Computed properties of NiGa4 (P3121)

NiGa4 was derived from IrSn4 (P3121) by replacing Ir by Ni, then replacing Sn by Ga.

How was it computed?
The geometry is from r2SCAN (500 eV cutoff) under symmetry constraints. Values from the hybrid HSE06, PBEsol and the machine-learned potential SevenNet-l3i5 follow a separate relaxation.

Computing times, on virtual CPUs of a shared AMD EPYC server
Method | k-points | One run
r2SCAN | 6×6×4 | 2 min on 1 CPU
PBEsol | 6×6×4 | 67 s on 1 CPU
r2SCAN (second run) | 6×6×4 | 73 s on 1 CPU
HSE06 | 6×6×4 | 1.7 min on 8 CPUs
SevenNet-l3i5 | n/a | under 1 s on 1 CPU
One run is the wall time to compute the 15-atom cell from scratch, at fixed geometry with those k-points, plus any analysis of its bands, orbitals and charges, which differs between methods.

The properties listed below are for a state with no moment on Ni. HSE06 tends to make a metal's bands too wide and its moments too large, so a GGA is often nearer to measurement. The density of states is a broadened average over interpolated bands, and can be 20% or more from the value at the Fermi level itself.

Where are the atoms?
The crystal is trigonal, P3121 (No. 152), with a = 6.028 Å, c = 7.607 Å. Its sites are Ga 3b (0, 0.1014, 0.167), 3b (0, 0.6045, 0.167), 6c (0.5063, 0.2682, 0.086); Ni 3a (0.2857, 0, 1/3).

What is known of its stability?
At 0 K, SevenNet-l3i5 finds no imaginary vibration in a supercell of 60 atoms.

What does the calculation predict?
Method | Formation energy (eV/atom) | Volume per atom (Å³) | Bulk modulus (GPa) | Density of states within 0.4 eV of E_F (states/eV per atom)
r2SCAN | −0.127 | 15.96 | n/a | 0.34
HSE06 | −0.180 | 16.09 | n/a | 0.29
PBEsol | −0.186 | 15.76 | n/a | 0.39
SevenNet-l3i5 | −0.202 | 16.41 | 63 | n/a

It has no band gap in r2SCAN, and the states at the Fermi level are mainly Ga p. It has none in HSE06 either.